Relaxed structures: SrF2

In SrF2, a fraction x of the F atoms was replaced by Cl. Every composition used one cell of 12 atoms with 8 of these sites, and the atoms and the lattice relaxed.

SrF2 (Fm-3m), relaxed in vdW-DF-C09 (SIESTA):
{"group": "Fm-3m", "cell": {"a": 5.788}, "sites": [["F", "8c", 0.25, 0.25, 0.25], ["Sr", "4a", 0, 0, 0]]}

Sr2ClF3 (Pn-3m), unstable to distortion according to a learned potential, relaxed in LDA (Quantum ESPRESSO):
{"group": "Pn-3m", "origin": 2, "cell": {"a": 6.052}, "sites": [["Cl", "2a", 0.25, 0.25, 0.25], ["F", "6d", 0.25, 0.25, 0.75], ["Sr", "4c", 0, 0, 0.5]]}

Sr2ClF3 (Pn-3m), unstable to distortion according to a learned potential, relaxed in vdW-DF-C09 (SIESTA):
{"group": "Pn-3m", "origin": 2, "cell": {"a": 6.176}, "sites": [["Cl", "2a", 0.25, 0.25, 0.25], ["F", "6d", 0.25, 0.25, 0.75], ["Sr", "4c", 0, 0, 0.5]]}

SrClF (F-43m), relaxed in PBEsol (VASP):
{"group": "F-43m", "cell": {"a": 6.452}, "sites": [["Cl", "4c", 0.25, 0.25, 0.25], ["F", "4d", 0.25, 0.25, 0.75], ["Sr", "4a", 0, 0, 0]]}

SrClF (F-43m), relaxed in vdW-DF-C09 (SIESTA):
{"group": "F-43m", "cell": {"a": 6.458}, "sites": [["Cl", "4c", 0.25, 0.25, 0.25], ["F", "4d", 0.25, 0.25, 0.75], ["Sr", "4a", 0, 0, 0]]}

Sr4Cl7F (P-43m), unstable to distortion according to a learned potential, relaxed in LDA (Quantum ESPRESSO):
{"group": "P-43m", "cell": {"a": 6.688}, "sites": [["Cl", "1b", 0.5, 0.5, 0.5], ["Cl", "3c", 0, 0.5, 0.5], ["Cl", "3d", 0, 0, 0.5], ["F", "1a", 0, 0, 0], ["Sr", "4e", 0.2398, 0.2398, 0.7602]]}

Sr4Cl7F (P-43m), unstable to distortion according to a learned potential, relaxed in vdW-DF-C09 (SIESTA):
{"group": "P-43m", "cell": {"a": 6.818}, "sites": [["Cl", "1b", 0.5, 0.5, 0.5], ["Cl", "3c", 0, 0.5, 0.5], ["Cl", "3d", 0, 0, 0.5], ["F", "1a", 0, 0, 0], ["Sr", "4e", 0.2399, 0.2399, 0.7601]]}

SrCl2 (Fm-3m), relaxed in vdW-DF-C09 (SIESTA):
{"group": "Fm-3m", "cell": {"a": 6.933}, "sites": [["Cl", "8c", 0.25, 0.25, 0.25], ["Sr", "4a", 0, 0, 0]]}
